Relaxed structures: ZnSe

Films of ZnSe with (10-10) faces were cut to different thicknesses. Each has the bulk's composition, and bare surfaces. The in-plane lattice was held at the bulk's, and all atoms relaxed.

The (10-10) surface of ZnSe (P63mc), 3.5 Å film, relaxed in PBEsol (Quantum ESPRESSO):
4
Lattice="3.9742 0 0 0 6.5302 0 0 0 14.1509" pbc="T T F"
Se 1.987 4.232 6.233
Zn 0 3.115 6.925
Zn 1.987 6.38 7.226
Se 0 0.966 7.918

The (10-10) surface of ZnSe (P63mc), 10.4 Å film, relaxed in PBEsol (Quantum ESPRESSO):
12
Lattice="3.9742 0 0 0 6.5302 0 0 0 21.0564" pbc="T T F"
Se 1.987 4.028 6.295
Zn 1.987 6.21 7.095
Zn 0 3.415 7.538
Se 0 0.897 7.683
Se 0 4.152 9.899
Zn 0 0.073 10.014
Zn 1.987 3.338 11.043
Se 1.987 0.887 11.157
Se 1.987 4.162 13.374
Zn 1.987 0.15 13.519
Zn 0 2.945 13.962
Se 0 0.763 14.762
